Computed properties of La6Hf2Sc (Immm)

La6Hf2Sc was derived from La2Sc (Immm) by replacing 66.7% of the Sc by Hf in an ordered pattern.

VASP relaxed the cell in r2SCAN, with PBE PAW potentials (Sc_sv, La, Hf_pv), a 450 eV cutoff, Gaussian smearing of 0.1 eV. A copy was also relaxed with PBEsol (VASP), the machine-learned potential PET-OMat-S and MS0 (VASP).

Computing times, on virtual CPUs of a shared Intel Xeon server
Method | k-points | One run
r2SCAN (VASP) | 7×7×7 | 3.8 min on 12 CPUs
PBEsol (VASP) | 7×7×7 | 3.9 min on 8 CPUs
LAK (VASP) | 7×7×7 | 20 min on 6 CPUs
MS0 (VASP) | 7×7×7 | 3 min on 16 CPUs
PET-OMat-S | n/a | under 1 s on 1 CPU
One run is the wall time to compute the 9-atom cell from scratch, at fixed geometry with those k-points, plus any analysis of its bands, orbitals and charges, which differs between methods.

MS0 is the first meta-GGA “made simple”. The density of states is a broadened average over interpolated bands, and can be 20% or more from the value at the Fermi level itself.

Orthorhombic, Immm (No. 71), with a = 4.965 Å, b = 10.611 Å, c = 10.666 Å
Hf 4i (0, 0, 0.1497)
Sc 2c (0, 0, 1/2)
La 4h (1/2, 0.1574, 0), 8l (0, 0.3371, 0.1705)

Property | Method and value
Formation energy (eV/atom) | r2SCAN gives 0.180, PBEsol gives 0.151, PET-OMat-S gives 0.173, MS0 gives 0.154
Volume per atom (Å³) | r2SCAN gives 31.22, PBEsol gives 29.12, PET-OMat-S gives 31.60, MS0 gives 30.26
Bulk modulus (GPa) | PET-OMat-S gives 33
Density of states within 0.4 eV of E_F (states/eV per atom) | r2SCAN gives 1.41, PBEsol gives 1.44, MS0 gives 1.38

It has no band gap in r2SCAN, and the states at the Fermi level are mainly La d and Hf d.

At 0 K, PET-OMat-S finds a vibration that is very soft or unstable. In r2SCAN it is unstable against its elements.